Relaxed structures: GeSi4

One point defect at a time was put into GeSi4: Si vacancy (site 7 of 8); Si interstitial; Ge interstitial. The perfect cell has 30 atoms. Its lattice was held, and the atoms relaxed.

A neutral Si vacancy (site 7 of 8) in GeSi4 (Cm), 30-atom cell, spin-polarized, relaxed in PBE (GPAW):
29
Lattice="-5.8671 3.1917 -5.6404 5.8671 3.1917 -5.6404 0 -9.5733 0" pbc="T T T"
Ge 0 3.962 -11.274
Si 0 1.52 -11.247
Si 0 0.774 -8.974
Si 0 -1.621 -8.648
Si -1.966 1.642 -7.957
Si 1.966 1.642 -7.957
Si -1.954 4.027 -7.864
Si 1.954 4.027 -7.864
Si -3.943 -4.776 -6.77
Si 3.943 -4.776 -6.77
Si 0 -4.65 -6.81
Si -3.916 -2.403 -6.769
Si 3.916 -2.403 -6.769
Si -1.865 -1.707 -5.801
Si 1.865 -1.707 -5.801
Ge -1.96 0.738 -5.691
Ge 1.96 0.738 -5.691
Ge 0 -5.541 -4.544
Si -3.899 1.585 -4.472
Si 0 1.581 -4.529
Si 3.899 1.585 -4.472
Ge -3.964 -5.555 -4.412
Ge 3.964 -5.555 -4.412
Si -1.929 -2.362 -3.478
Si 1.929 -2.362 -3.478
Si -1.946 -4.74 -3.347
Si 1.946 -4.74 -3.347
Si 0 -1.588 -2.313
Si 0 0.794 -2.267

A neutral Si interstitial in GeSi4 (Cm), 30-atom cell, relaxed in PBE (GPAW):
31
Lattice="-5.8671 3.1917 -5.6404 5.8671 3.1917 -5.6404 0 -9.5733 0" pbc="T T T"
Si -0.023 1.52 -11.241
Si 0.097 0.746 -9.024
Si -0.009 -1.599 -8.933
Si -1.814 1.519 -7.889
Si 1.956 1.629 -7.878
Si -1.937 4.024 -7.881
Si 1.956 3.992 -7.947
Si 0.044 -4.8 -6.778
Si 3.868 -4.8 -6.778
Si -3.911 -4.633 -6.675
Si -0.001 -2.439 -6.735
Si 3.912 -2.439 -6.735
Si -3.911 -2.283 -6.73
Si 1.956 -1.645 -5.662
Si -1.932 -1.672 -5.601
Ge -1.892 0.736 -5.599
Ge 5.804 0.736 -5.599
Ge 1.956 0.775 -5.604
Si -3.911 1.584 -4.571
Ge 0.003 -5.567 -4.482
Ge 3.908 -5.567 -4.482
Ge -3.911 -5.568 -4.439
Si 0.023 1.597 -4.445
Si 3.889 1.597 -4.445
Si -2.052 -2.445 -3.384
Si 1.956 -2.375 -3.432
Si -1.947 -4.791 -3.293
Si 1.956 -4.747 -3.329
Si -0.142 -1.672 -2.249
Si -0.019 0.833 -2.24
Si 1.956 -0.53 -1.89

A neutral Ge interstitial in GeSi4 (Cm), 30-atom cell, relaxed in PBE (GPAW):
31
Lattice="-5.8671 3.1917 -5.6404 5.8671 3.1917 -5.6404 0 -9.5733 0" pbc="T T T"
Si -2.052 2.036 -9.268
Si 0.079 0.732 -9.125
Si -0.085 -1.611 -9.013
Si 1.951 1.594 -7.917
Si 1.909 3.972 -7.881
Si -2.02 4.12 -7.905
Ge -0.775 2.029 -7.07
Si -0.027 -4.806 -6.757
Si 3.869 -4.785 -6.828
Si -3.929 -2.43 -6.778
Si -0.089 -2.425 -6.81
Si -3.95 -4.795 -6.723
Si 3.85 -2.428 -6.742
Si 1.842 -1.705 -5.689
Si -1.996 -1.725 -5.614
Ge 1.889 0.726 -5.638
Ge -2.007 0.665 -5.427
Ge 3.848 -5.592 -4.565
Si 3.868 1.544 -4.532
Ge -3.924 -5.569 -4.44
Ge -0.031 -5.608 -4.448
Si -3.97 1.588 -4.442
Si -0.012 1.525 -4.346
Si -1.953 -2.415 -3.357
Si 1.846 -2.428 -3.436
Si -1.969 -4.768 -3.286
Si 1.947 -4.777 -3.34
Si -0.018 -1.583 -2.272
Si -0.003 0.771 -2.152
Si -0.035 -4.854 -0.051
Ge -0.01 -2.432 -0.011
